Crystal record: Sr2LaTaAs4 (C2/m)

Sr2LaTaAs4 was modelled from Sr2LaTaN4 (C2/m; itself made from SrCeN2 by substitution) by replacing N by As.

The geometry is from PBE (VASP, 520 eV cutoff) under symmetry constraints. Single-point runs followed with LAK (VASP). Values from the machine-learned potential MACE-MPA-0 follow a separate relaxation.

Computing times, on virtual CPUs of a shared server
Method | k-points | One run
PBE (VASP) | 11×11×6 | 3.4 min on 12 CPUs
LAK (VASP) | 11×11×6 | 7.8 min on 8 CPUs
MACE-MPA-0 | n/a | under 1 s on 1 CPU
One run is the wall time to compute the 8-atom cell from scratch, at fixed geometry with those k-points, plus any analysis of its bands, orbitals and charges, which differs between methods.

The density of states is a broadened average over interpolated bands, and can be 20% or more from the value at the Fermi level itself.

data_Sr2LaTaAs4
_symmetry_space_group_name_H-M 'C2/m'
_symmetry_Int_Tables_number 12
_cell_length_a 14.491
_cell_length_b 4.122
_cell_length_c 7.266
_cell_angle_alpha 90
_cell_angle_beta 100.33
_cell_angle_gamma 90
loop_
_atom_site_label
_atom_site_fract_x
_atom_site_fract_y
_atom_site_fract_z
As1 0.8964 0 0.1026
As2 0.6132 0 0.335
Sr1 0.2598 0 0.2499
La1 0 0 0.5
Ta1 0 0.5 0

Property | PBE | MACE-MPA-0 | LAK
Formation energy (eV/atom) | −0.971 | −0.966 | n/a
Volume per atom (Å³) | 26.69 | 26.71 | n/a
Bulk modulus (GPa) | n/a | 59 | n/a
Density of states at E_F (states/eV per atom) | 0.21 | n/a | 0.13

It has no band gap in PBE, and the states at the Fermi level are mainly As p and Ta d.

At 0 K, MACE-MPA-0 finds no imaginary vibration in a supercell of 64 atoms.